Relaxed structures: Hf3TaC4

In Hf3TaC4, one C atom in 16 (next to 6 Hf) was replaced by B or Cl. All runs used one cell of 32 atoms, in which the atoms and the lattice relaxed.

B substituting for C (next to 6 Hf) in Hf3TaC4 (R-3m), 1 in 16, relaxed in PBE (GPAW):
{"group": "R3m", "cell": {"a": 6.526, "c": 32.035}, "sites": [["B", "3a", 0, 0, 0.6243], ["C", "3a", 0, 0, 0.1274], ["C", "3a", 0, 0, 0.3761], ["C", "3a", 0, 0, 0.8724], ["C", "9b", 0.0002, 0.5001, 0.1274], ["C", "9b", 0.0012, 0.5006, 0.8722], ["C", "9b", 0.1667, 0.3335, 0.9576], ["C", "9b", 0.1672, 0.3343, 0.7095], ["Hf", "3a", 0, 0, 0.2497], ["Hf", "3a", 0, 0, 0.7506], ["Hf", "3a", 0, 0, 0.9998], ["Hf", "9b", 0.0008, 0.5004, 0.7507], ["Hf", "9b", 0.0032, 0.5016, 0.0004], ["Hf", "9b", 0.1683, 0.3367, 0.5821], ["Ta", "3a", 0, 0, 0.4999], ["Ta", "9b", 0.1674, 0.3348, 0.8334]]}

Cl substituting for C (next to 6 Hf) in Hf3TaC4 (R-3m), 1 in 16, relaxed in PBE (GPAW):
{"group": "R3m", "cell": {"a": 6.571, "c": 32.148}, "sites": [["C", "3a", 0, 0, 0.1295], ["C", "3a", 0, 0, 0.6226], ["C", "3a", 0, 0, 0.8728], ["C", "9b", 0.001, 0.5005, 0.1275], ["C", "9b", 0.1667, 0.3334, 0.7091], ["C", "9b", 0.167, 0.3339, 0.2061], ["C", "9b", 0.1674, 0.3348, 0.9577], ["Cl", "3a", 0, 0, 0.3758], ["Hf", "3a", 0, 0, 0.0005], ["Hf", "3a", 0, 0, 0.2487], ["Hf", "3a", 0, 0, 0.7505], ["Hf", "9b", 0.0214, 0.5107, 0.7555], ["Hf", "9b", 0.1683, 0.3366, 0.5806], ["Hf", "9b", 0.1766, 0.3532, 0.3289], ["Ta", "3a", 0, 0, 0.5004], ["Ta", "9b", 0.0023, 0.5012, 0.501]]}
